ScAuAg (I4mm)

The starting structure is a calculated one from the Open Quantum Materials Database.

The geometry is from r2SCAN (our DFT code, 500 eV cutoff) under symmetry constraints. Values from the hybrid HSE06 (our DFT code) follow a separate relaxation.

Computing times, on virtual CPUs of a shared AMD EPYC server
Method | k-points | One run
r2SCAN (our DFT code) | 11×11×11 | 45 s on 1 CPU
SCAN (VASP) | 11×11×11 | not given
HSE06 (our DFT code) | 9×9×9 | 36 s on 4 CPUs
HISS (our DFT code) | 9×9×9 | 38 s on 4 CPUs
One run is the wall time to compute the 3-atom cell from scratch, at fixed geometry with those k-points, plus any analysis of its bands, orbitals and charges, which differs between methods.

The plasma energy is the unscreened one, from the bands' slopes on the Fermi surface, which was sampled on a fine grid of its own, and not on the k-mesh. It is not the plasmon's energy, which is shifted by transitions between bands. Among metals that have been measured, Drude fits to optical data mostly come within 10% of such values for simple and noble metals. They are up to about 40% lower for transition metals and their compounds, and lower still for strongly correlated ones. The mean over directions is a root mean square. Spin-orbit coupling can matter with Au: in tests on metals with 5d elements, it lowered the plasma energy by 5% typically and 17% at most. The resistivity is only the part that phonons cause in a perfect, ordered crystal, by the Boltzmann equation with harmonic phonons and no thermal expansion. In tests, half of 74 compounds measured 1.1 to 2 times r2SCAN's value, or 1.2 to 2.1 times PBEsol's, in part from their defects. A quarter measured more, carbides often several times as much, and a few about a third less than was computed. Spin-orbit coupling is left out, and can matter with Au: in tests with Ta, W, Re, Ir and Pt, leaving it out put the resistivity 4 to 36% low. The mean over directions is the inverse of the mean conductivity, and is near a polycrystal's value. HSE06 tends to make a metal's bands too wide and its moments too large, so a GGA is often nearer to measurement.

{"space_group": "I4mm (No. 107)", "abc_angstrom": [3.54, 3.54, 8.803], "angles": [90, 90, 90], "sites": [["Sc", "2a", 0, 0, 0.9997], ["Ag", "2a", 0, 0, 0.6715], ["Au", "2a", 0, 0, 0.3424]]}

At 0 K, r2SCAN finds no imaginary vibration in a supercell of 192 atoms.

Method | Formation energy (eV/atom) | Volume per atom (Å³) | Resistivity from phonons at 300 K (mean over directions), in μΩ cm | Drude plasma energy (mean over directions), in eV
r2SCAN | −0.630 | 18.39 | 10.0 | 4.48
HSE06 | −0.621 | 18.54 | n/a | n/a

It has no band gap in r2SCAN. It has none in HSE06 or HISS either.